Relaxed structures: Sc2GaAlN4

Hydrostatic pressure was applied to Sc2GaAlN4. The atoms and the lattice relaxed at each pressure.

Sc2GaAlN4 (P4/mmm), at 2.5 GPa, relaxed in HSE06 (VASP):
{"group": "P4/mmm", "cell": {"a": 3.057, "c": 8.677}, "sites": [["Al", "1b", 0, 0, 0.5], ["Ga", "1a", 0, 0, 0], ["N", "1c", 0.5, 0.5, 0], ["N", "1d", 0.5, 0.5, 0.5], ["N", "2g", 0, 0, 0.2581], ["Sc", "2h", 0.5, 0.5, 0.2533]]}

Sc2GaAlN4 (P4/mmm), at 2.5 GPa, relaxed in PBEsol (Quantum ESPRESSO):
{"group": "P4/mmm", "cell": {"a": 3.045, "c": 8.671}, "sites": [["Al", "1b", 0, 0, 0.5], ["Ga", "1a", 0, 0, 0], ["N", "1c", 0.5, 0.5, 0], ["N", "1d", 0.5, 0.5, 0.5], ["N", "2g", 0, 0, 0.2584], ["Sc", "2h", 0.5, 0.5, 0.253]]}

Sc2GaAlN4 (P4/mmm), at 2.5 GPa, relaxed in r2SCAN (VASP):
{"group": "P4/mmm", "cell": {"a": 3.064, "c": 8.703}, "sites": [["Al", "1b", 0, 0, 0.5], ["Ga", "1a", 0, 0, 0], ["N", "1c", 0.5, 0.5, 0], ["N", "1d", 0.5, 0.5, 0.5], ["N", "2g", 0, 0, 0.2588], ["Sc", "2h", 0.5, 0.5, 0.2532]]}

Sc2GaAlN4 (P4/mmm), at 5 GPa, relaxed in HSE06 (VASP):
{"group": "P4/mmm", "cell": {"a": 3.047, "c": 8.646}, "sites": [["Al", "1b", 0, 0, 0.5], ["Ga", "1a", 0, 0, 0], ["N", "1c", 0.5, 0.5, 0], ["N", "1d", 0.5, 0.5, 0.5], ["N", "2g", 0, 0, 0.2579], ["Sc", "2h", 0.5, 0.5, 0.2531]]}

Sc2GaAlN4 (P4/mmm), at 5 GPa, relaxed in PBEsol (Quantum ESPRESSO):
{"group": "P4/mmm", "cell": {"a": 3.034, "c": 8.638}, "sites": [["Al", "1b", 0, 0, 0.5], ["Ga", "1a", 0, 0, 0], ["N", "1c", 0.5, 0.5, 0], ["N", "1d", 0.5, 0.5, 0.5], ["N", "2g", 0, 0, 0.2583], ["Sc", "2h", 0.5, 0.5, 0.2529]]}

Sc2GaAlN4 (P4/mmm), at 5 GPa, relaxed in r2SCAN (VASP):
{"group": "P4/mmm", "cell": {"a": 3.053, "c": 8.672}, "sites": [["Al", "1b", 0, 0, 0.5], ["Ga", "1a", 0, 0, 0], ["N", "1c", 0.5, 0.5, 0], ["N", "1d", 0.5, 0.5, 0.5], ["N", "2g", 0, 0, 0.2587], ["Sc", "2h", 0.5, 0.5, 0.2531]]}

Sc2GaAlN4 (P4/mmm), at 7.5 GPa, relaxed in HSE06 (VASP):
{"group": "P4/mmm", "cell": {"a": 3.037, "c": 8.617}, "sites": [["Al", "1b", 0, 0, 0.5], ["Ga", "1a", 0, 0, 0], ["N", "1c", 0.5, 0.5, 0], ["N", "1d", 0.5, 0.5, 0.5], ["N", "2g", 0, 0, 0.2578], ["Sc", "2h", 0.5, 0.5, 0.253]]}

Sc2GaAlN4 (P4/mmm), at 7.5 GPa, relaxed in PBEsol (Quantum ESPRESSO):
{"group": "P4/mmm", "cell": {"a": 3.024, "c": 8.607}, "sites": [["Al", "1b", 0, 0, 0.5], ["Ga", "1a", 0, 0, 0], ["N", "1c", 0.5, 0.5, 0], ["N", "1d", 0.5, 0.5, 0.5], ["N", "2g", 0, 0, 0.2582], ["Sc", "2h", 0.5, 0.5, 0.2528]]}

Sc2GaAlN4 (P4/mmm), at 7.5 GPa, relaxed in r2SCAN (VASP):
{"group": "P4/mmm", "cell": {"a": 3.043, "c": 8.642}, "sites": [["Al", "1b", 0, 0, 0.5], ["Ga", "1a", 0, 0, 0], ["N", "1c", 0.5, 0.5, 0], ["N", "1d", 0.5, 0.5, 0.5], ["N", "2g", 0, 0, 0.2586], ["Sc", "2h", 0.5, 0.5, 0.253]]}
